Relaxed structures: InAlS2

Films of InAlS2 with (100) faces were cut to different thicknesses. Each has the bulk's composition, and bare surfaces. Indices refer to the conventional cell of the ordered crystal (C2). The in-plane lattice was held at the bulk's, and all atoms relaxed.

InAlS2 (C2), relaxed in r2SCAN:
{"group": "C2", "cell": {"a": 10.968, "b": 5.825, "c": 7.174, "beta": 110.43}, "sites": [["Al", "2a", 0, 0.4287, 0], ["Al", "2a", 0, 0.9253, 0], ["In", "4c", 0.173, 0.1001, 0.6459], ["S", "4c", 0.0465, 0.6767, 0.2562], ["S", "4c", 0.1644, 0.1785, 0.0374]]}

The (100) surface of InAlS2 (C2), 5.0 Å film, relaxed in PBEsol:
8
Lattice="5.8105 0 0 0 7.0363 0 0 0 16.4018" pbc="T T F"
In 1.842 0.576 6.286
S 4.478 5.882 6.657
S 1.585 3.467 7.493
Al 0.064 5.023 8.201
Al 3.096 5.023 8.201
S 1.585 6.58 8.908
S 4.478 4.165 9.745
In 1.842 2.434 10.116

The (100) surface of InAlS2 (C2), 5.0 Å film, relaxed in r2SCAN:
8
Lattice="5.8329 0 0 0 7.0578 0 0 0 16.4018" pbc="T T F"
In 2.019 0.634 6.144
S 4.435 5.719 6.589
S 1.538 3.415 7.683
Al 0.013 5.039 8.201
Al 3.046 5.039 8.201
S 1.538 6.662 8.719
S 4.435 4.358 9.813
In 2.019 2.385 10.257

The (100) surface of InAlS2 (C2), 10.0 Å film, relaxed in PBEsol:
16
Lattice="5.8105 0 0 0 7.0363 0 0 0 21.3997" pbc="T T F"
In 5.38 0.068 6.132
S 3.943 4.55 6.345
S 1.039 2.518 7.832
Al 2.432 4.314 7.988
Al 5.325 4.151 8.083
S 0.901 5.955 8.288
S 3.815 3.976 9.765
In 1.945 1.6 10.398
In 4.85 6.434 11.002
S 0.91 4.057 11.635
S 3.806 2.078 13.112
Al 2.42 3.882 13.317
Al 5.337 3.719 13.412
S 3.944 5.515 13.567
S 1.038 3.484 15.055
In 2.474 0.929 15.268

The (100) surface of InAlS2 (C2), 10.0 Å film, relaxed in r2SCAN:
16
Lattice="5.8329 0 0 0 7.0578 0 0 0 21.3997" pbc="T T F"
In 5.401 7.025 5.955
S 3.961 4.487 6.276
S 1.047 2.519 7.827
Al 2.446 4.308 7.921
Al 5.351 4.15 8.019
S 0.909 5.947 8.151
S 3.839 4.025 9.694
In 1.921 1.585 10.388
In 4.838 6.473 11.012
S 0.923 4.033 11.706
S 3.825 2.111 13.248
Al 2.434 3.908 13.381
Al 5.362 3.75 13.479
S 3.964 5.539 13.573
S 1.044 3.571 15.124
In 2.485 1.033 15.445

The (100) surface of InAlS2 (C2), 15.0 Å film, relaxed in PBEsol:
24
Lattice="5.8105 0 0 0 7.0363 0 0 0 26.3977" pbc="T T F"
In 5.575 6.262 5.982
S 4.112 3.727 6.225
S 1.202 1.698 7.724
Al 2.597 3.496 7.865
Al 5.492 3.339 7.97
S 1.07 5.14 8.16
S 3.977 3.174 9.646
In 2.095 0.782 10.281
In 4.868 5.714 10.819
S 1.088 3.21 11.481
S 4.003 1.273 13.058
Al 2.552 3.01 13.199
Al 5.442 3.01 13.199
S 4.003 4.747 13.339
S 1.088 2.81 14.917
In 4.868 0.306 15.579
In 2.095 5.238 16.117
S 3.977 2.847 16.752
S 1.07 0.88 18.238
Al 5.492 2.682 18.428
Al 2.597 2.524 18.533
S 1.202 4.322 18.673
S 4.112 2.294 20.172
In 5.575 6.794 20.416

The (100) surface of InAlS2 (C2), 15.0 Å film, relaxed in r2SCAN:
24
Lattice="5.8329 0 0 0 7.0578 0 0 0 26.3977" pbc="T T F"
In 5.442 5.901 5.775
S 4.223 3.332 6.201
S 1.285 1.535 7.893
Al 2.708 3.315 7.867
S 1.193 4.995 7.891
Al 5.619 3.217 7.978
S 4.109 3.287 9.636
In 1.653 0.36 10.357
In 4.548 5.899 10.691
S 1.204 2.918 11.489
S 4.125 4.755 13.141
Al 2.662 3.019 13.199
Al 5.579 3.019 13.199
S 4.125 1.283 13.257
S 1.204 3.121 14.909
In 4.548 0.14 15.706
In 1.653 5.678 16.04
S 4.109 2.752 16.761
Al 5.619 2.822 18.42
S 1.193 1.044 18.507
Al 2.708 2.724 18.53
S 1.285 4.504 18.505
S 4.223 2.707 20.197
In 5.442 0.138 20.623

The (100) surface of InAlS2 (C2), 20.0 Å film, relaxed in PBEsol:
32
Lattice="5.8105 0 0 0 7.0363 0 0 0 31.3956" pbc="T T F"
In 5.455 5.531 5.798
S 3.947 3.005 6.045
S 1.039 0.961 7.534
Al 2.433 2.756 7.683
Al 5.327 2.595 7.781
S 0.904 4.397 7.996
S 3.814 2.43 9.464
In 2.012 0.027 10.103
In 4.856 4.896 10.676
S 0.879 2.422 11.333
S 3.719 0.49 12.901
Al 2.373 2.32 13.032
Al 5.253 2.121 13.067
S 3.907 3.953 13.206
S 0.937 2.038 14.771
In 2.704 6.59 15.439
In 5.609 4.453 15.956
S 3.842 1.969 16.625
S 1.001 0.054 18.19
Al 2.348 1.886 18.328
Al 5.278 1.687 18.364
S 0.813 3.517 18.495
S 3.785 1.585 20.063
In 1.95 6.148 20.72
In 4.918 3.98 21.292
S 0.908 1.577 21.931
S 3.809 6.647 23.399
Al 2.422 1.412 23.614
Al 5.338 1.251 23.713
S 3.945 3.046 23.862
S 1.041 1.002 25.35
In 2.55 5.512 25.598
